Trigonal SbNi2GaO6 from first principles

The starting structure is that of InSbNi2O6 (R3), with In replaced by Ga.

VASP relaxed the atoms and the lattice in PBE+U, with PBE PAW potentials (O, Ni_pv, Ga_d, Sb), a 520 eV cutoff, Gaussian smearing of 0.05 eV, U = 6.2 eV on Ni d and 5×5×5 k-points along the computed cell's own vectors. r2SCAN was run once at that geometry, with no U, from the same starting spins. The spins are collinear and spin–orbit coupling is left out, so no moment has an orbital part. An atom's moment is the part within a sphere round it, so the atoms' moments needn't add up to the cell's. In a test, such moments on V to Ni lay typically 0.2 to 0.4 μB from measured ordered moments. In a test, a search of spin orders like the one below ended with antiparallel spins for three in four known antiferromagnets, and with parallel ones for seven in eight ferromagnets.

Computing times, on virtual CPUs of a shared Intel Xeon server
Method | k-points | Work | Runs | Total CPU time
PBE+U (VASP) | 5×5×5 | 1 cell of 10 atoms, relaxed | 14 | 2.4 h
r2SCAN (VASP) | 5×5×5 | 1 cell of 10 atoms, fixed geometry | 1 | 8.5 min
A total includes any relaxation, mostly from another method's geometry, and further runs for band edges, spin states, other properties or references, whose cells and meshes can differ.

The PBE+U formation energy is against the pure elements, each relaxed by the same method but with no U on Ni. It includes the fitted corrections of Wang et al. (2021) that the Materials Project uses: −0.687 eV for each O and −2.541 eV for each Ni. In a test on known compounds, such values lay typically 0.05 eV per atom from measured enthalpies, and over 0.18 in one case of ten. It doesn't show whether the crystal is stable against other compounds.

The crystal is trigonal (R3). Its 10-atom cell in POSCAR format:
SbNi2GaO6
1.0
2.5842 1.492 4.6113
-2.5842 1.492 4.6113
0 -2.984 4.6113
O Ni Ga Sb
6 2 1 1
Direct
0.5925 0.9173 0.1964
0.1964 0.5925 0.9173
0.9173 0.1964 0.5925
0.415 0.0943 0.6965
0.6965 0.415 0.0943
0.0943 0.6965 0.415
0.0041 0.0041 0.0041
0.5077 0.5077 0.5077
0.7964 0.7964 0.7964
0.3034 0.3034 0.3034

Spin moments in μB, in the same order of atoms:
PBE+U: 0.01 0.01 0.01 −0.01 −0.01 −0.01 1.77 −1.77 0.00 0.00
r2SCAN: 0.01 0.01 0.01 −0.01 −0.01 −0.01 1.64 −1.65 0.00 0.00

Net spin moment of the 10-atom cell: PBE+U gives 0.00 μB, r2SCAN gives 0.00 μB
Formation energy: PBE+U gives −1.737 eV/atom
Volume: PBE+U gives 10.67 Å³ per atom

In PBE+U the state given has antiparallel spins that cancel, and a gap at the computed k-points. Its spins started with sizes of 3 μB on Ni. The crystal was first relaxed from a start with parallel spins, and two other patterns of signs were then tried at that geometry. The lower lay 10 meV per atom of Ni below the first state, so it was relaxed in its turn and is the one given. The first had parallel spins, with a net moment of 4.00 μB for this cell. An order that wasn't tried may lie lower. The relaxation kept the symmetry of the atoms and their starting spins. Any distortions of under 0.02 Å were then averaged out.